Relaxed structures: Ta3Ru2

Hydrostatic pressure was applied to Ta3Ru2. The atoms and the lattice relaxed at each pressure.

Ta3Ru2 (P4/mmm), at 1.5 GPa, relaxed in PBEsol (VASP):
{"group": "P4/mmm", "cell": {"a": 3.179, "c": 15.651}, "sites": [["Ru", "2h", 0.5, 0.5, 0.2084], ["Ru", "2h", 0.5, 0.5, 0.4026], ["Ta", "1b", 0, 0, 0.5], ["Ta", "1c", 0.5, 0.5, 0], ["Ta", "2g", 0, 0, 0.1048], ["Ta", "2g", 0, 0, 0.305]]}

Ta3Ru2 (P4/mmm), at 3 GPa, relaxed in PBEsol (VASP):
{"group": "P4/mmm", "cell": {"a": 3.173, "c": 15.623}, "sites": [["Ru", "2h", 0.5, 0.5, 0.2083], ["Ru", "2h", 0.5, 0.5, 0.4025], ["Ta", "1b", 0, 0, 0.5], ["Ta", "1c", 0.5, 0.5, 0], ["Ta", "2g", 0, 0, 0.1047], ["Ta", "2g", 0, 0, 0.305]]}

Ta3Ru2 (P4/mmm), at 4.5 GPa, relaxed in PBEsol (VASP):
{"group": "P4/mmm", "cell": {"a": 3.167, "c": 15.596}, "sites": [["Ru", "2h", 0.5, 0.5, 0.2082], ["Ru", "2h", 0.5, 0.5, 0.4025], ["Ta", "1b", 0, 0, 0.5], ["Ta", "1c", 0.5, 0.5, 0], ["Ta", "2g", 0, 0, 0.1047], ["Ta", "2g", 0, 0, 0.3049]]}
